Relaxed structures: SrCaSn2O6

Hydrostatic pressure was applied to SrCaSn2O6. The atoms and the lattice relaxed at each pressure.

SrCaSn2O6 (Fm-3m), unstable to distortion according to a learned potential, relaxed in revTPSS (VASP):
{"group": "Fm-3m", "cell": {"a": 8.124}, "sites": [["Ca", "4a", 0, 0, 0], ["O", "24d", 0, 0.25, 0.25], ["Sn", "8c", 0.25, 0.25, 0.25], ["Sr", "4b", 0, 0, 0.5]]}

SrCaSn2O6 (Fm-3m), unstable to distortion according to a learned potential, relaxed in PBE+D3 (SIESTA):
{"group": "Fm-3m", "cell": {"a": 8.197}, "sites": [["Ca", "4a", 0, 0, 0], ["O", "24d", 0, 0.25, 0.25], ["Sn", "8c", 0.25, 0.25, 0.25], ["Sr", "4b", 0, 0, 0.5]]}

SrCaSn2O6 (Fm-3m), at 2.5 GPa, relaxed in r2SCAN (VASP):
{"group": "Fm-3m", "cell": {"a": 8.053}, "sites": [["Ca", "4a", 0, 0, 0], ["O", "24d", 0, 0.25, 0.25], ["Sn", "8c", 0.25, 0.25, 0.25], ["Sr", "4b", 0, 0, 0.5]]}

SrCaSn2O6 (Fm-3m), at 2.5 GPa, relaxed in revTPSS (VASP):
{"group": "Fm-3m", "cell": {"a": 8.084}, "sites": [["Ca", "4a", 0, 0, 0], ["O", "24d", 0, 0.25, 0.25], ["Sn", "8c", 0.25, 0.25, 0.25], ["Sr", "4b", 0, 0, 0.5]]}

SrCaSn2O6 (Fm-3m), at 2.5 GPa, relaxed in PBE+D3 (SIESTA):
{"group": "Fm-3m", "cell": {"a": 8.152}, "sites": [["Ca", "4a", 0, 0, 0], ["O", "24d", 0, 0.25, 0.25], ["Sn", "8c", 0.25, 0.25, 0.25], ["Sr", "4b", 0, 0, 0.5]]}

SrCaSn2O6 (Fm-3m), at 5 GPa, relaxed in r2SCAN (VASP):
{"group": "Fm-3m", "cell": {"a": 8.017}, "sites": [["Ca", "4a", 0, 0, 0], ["O", "24d", 0, 0.25, 0.25], ["Sn", "8c", 0.25, 0.25, 0.25], ["Sr", "4b", 0, 0, 0.5]]}

SrCaSn2O6 (Fm-3m), at 5 GPa, relaxed in revTPSS (VASP):
{"group": "Fm-3m", "cell": {"a": 8.046}, "sites": [["Ca", "4a", 0, 0, 0], ["O", "24d", 0, 0.25, 0.25], ["Sn", "8c", 0.25, 0.25, 0.25], ["Sr", "4b", 0, 0, 0.5]]}

SrCaSn2O6 (Fm-3m), at 5 GPa, relaxed in PBE+D3 (SIESTA):
{"group": "Fm-3m", "cell": {"a": 8.11}, "sites": [["Ca", "4a", 0, 0, 0], ["O", "24d", 0, 0.25, 0.25], ["Sn", "8c", 0.25, 0.25, 0.25], ["Sr", "4b", 0, 0, 0.5]]}

SrCaSn2O6 (Fm-3m), at 7.5 GPa, relaxed in r2SCAN (VASP):
{"group": "Fm-3m", "cell": {"a": 7.983}, "sites": [["Ca", "4a", 0, 0, 0], ["O", "24d", 0, 0.25, 0.25], ["Sn", "8c", 0.25, 0.25, 0.25], ["Sr", "4b", 0, 0, 0.5]]}

SrCaSn2O6 (Fm-3m), at 7.5 GPa, relaxed in revTPSS (VASP):
{"group": "Fm-3m", "cell": {"a": 8.011}, "sites": [["Ca", "4a", 0, 0, 0], ["O", "24d", 0, 0.25, 0.25], ["Sn", "8c", 0.25, 0.25, 0.25], ["Sr", "4b", 0, 0, 0.5]]}

SrCaSn2O6 (Fm-3m), at 7.5 GPa, relaxed in PBE+D3 (SIESTA):
{"group": "Fm-3m", "cell": {"a": 8.07}, "sites": [["Ca", "4a", 0, 0, 0], ["O", "24d", 0, 0.25, 0.25], ["Sn", "8c", 0.25, 0.25, 0.25], ["Sr", "4b", 0, 0, 0.5]]}
